Crystal record: PdSnS3 (C2/m)

PdSnS3 was modelled from PdSnSe3 (C2/m) by replacing Se by S.

How was it computed?
The geometry is from r2SCAN+rVV10 (our DFT code, 500 eV cutoff) under symmetry constraints. Single-point runs followed with the hybrid HSE06 (our DFT code). Values from rVV10 (our DFT code) follow a separate relaxation.

Computing times, on virtual CPUs of a shared AMD EPYC server
Method | k-points | One run
r2SCAN+rVV10 (our DFT code) | 6×6×3 | 61 s on 1 CPU
rVV10 (our DFT code) | 6×6×3 | 40 s on 1 CPU
revTPSS (VASP) | 6×6×3 | not given
HSE06 (our DFT code) | 4×4×2 | 65 s on 1 CPU
DSH (VASP) | 4×4×2 | not given
One run is the wall time to compute the 10-atom cell from scratch, at fixed geometry with those k-points, plus any analysis of its bands, orbitals and charges, which differs between methods. One run of DSH (VASP) leaves out the run for its permittivity.

The formation energy's elemental references include the S8 molecule.

What does the calculation predict?
Property | Method and value
Band gap (eV) | r2SCAN+rVV10 gives 1.13, HSE06 gives 1.97, rVV10 gives 0.79
Formation energy (eV/atom) | r2SCAN+rVV10 gives −0.483, rVV10 gives −0.430
Volume per atom (Å³) | r2SCAN+rVV10 gives 23.32, rVV10 gives 23.97
Bulk modulus (GPa) | rVV10 gives 31
Harmonic-mean electron mass (m_e) | r2SCAN+rVV10 gives 0.412, rVV10 gives 0.384

In r2SCAN+rVV10 the gap is indirect; the valence edge is mainly S p and Pd d; the conduction edge is mainly S p and Pd d.

What is known of its stability?
At 0 K, r2SCAN+rVV10 finds no imaginary vibration at the zone centre.

Where are the atoms?
data_PdSnS3
_symmetry_space_group_name_H-M 'C2/m'
_symmetry_Int_Tables_number 12
_cell_length_a 14.732
_cell_length_b 3.596
_cell_length_c 9.24
_cell_angle_alpha 90
_cell_angle_beta 107.72
_cell_angle_gamma 90
loop_
_atom_site_label
_atom_site_fract_x
_atom_site_fract_y
_atom_site_fract_z
S1 0.8675 0 0.0084
S2 0.3183 0 0.3609
S3 0.5845 0 0.3006
Pd1 0.1193 0 0.473
Sn1 0.4126 0 0.1863